Relaxed structures: Ta2NbN3

In Ta2NbN3, one Nb atom in 6 (3-fold site) was replaced by Mo, Hf or W. All runs used one cell of 36 atoms, in which the atoms and the lattice relaxed.

Mo substituting for Nb (3-fold site) in Ta2NbN3 (P3), 1 in 6, relaxed in PBEsol (VASP):
{"group": "R3", "cell": {"a": 8.977, "c": 17.343}, "sites": [["Mo", "3a", 0, 0, 0.5004], ["N", "9b", 0.2014, 0.4042, 0.8336], ["N", "9b", 0.2015, 0.4042, 0.5003], ["N", "9b", 0.2017, 0.4046, 0.6664], ["N", "9b", 0.202, 0.4051, 0.3329], ["N", "9b", 0.2021, 0.4054, 0.9998], ["N", "9b", 0.2032, 0.4076, 0.1669], ["Nb", "3a", 0, 0, 0.167], ["Nb", "3a", 0, 0, 0.8335], ["Nb", "9b", 0.0004, 0.6668, 0.4169], ["Ta", "3a", 0, 0, 0.3337], ["Ta", "3a", 0, 0, 0.6659], ["Ta", "3a", 0, 0, 0.9996], ["Ta", "9b", 0, 0.3332, 0.9164], ["Ta", "9b", 0.0001, 0.6669, 0.9164], ["Ta", "9b", 0.0003, 0.3335, 0.4169]]}

Hf substituting for Nb (3-fold site) in Ta2NbN3 (P3), 1 in 6, relaxed in PBEsol (VASP):
{"group": "R3", "cell": {"a": 8.99, "c": 17.401}, "sites": [["Hf", "3a", 0, 0, 0.5001], ["N", "9b", 0.199, 0.3992, 0.167], ["N", "9b", 0.2011, 0.4034, 0.5003], ["N", "9b", 0.2014, 0.4039, 0.8336], ["N", "9b", 0.2019, 0.405, 0.9996], ["N", "9b", 0.2021, 0.4053, 0.3331], ["N", "9b", 0.2022, 0.4056, 0.6664], ["Nb", "3a", 0, 0, 0.167], ["Nb", "3a", 0, 0, 0.8337], ["Nb", "9b", 0.0001, 0.6671, 0.0836], ["Ta", "3a", 0, 0, 0.3316], ["Ta", "3a", 0, 0, 0.6674], ["Ta", "3a", 0, 0, 0.9997], ["Ta", "9b", 0.0001, 0.3332, 0.2498], ["Ta", "9b", 0.0001, 0.6665, 0.9165], ["Ta", "9b", 0.0001, 0.3331, 0.0836]]}
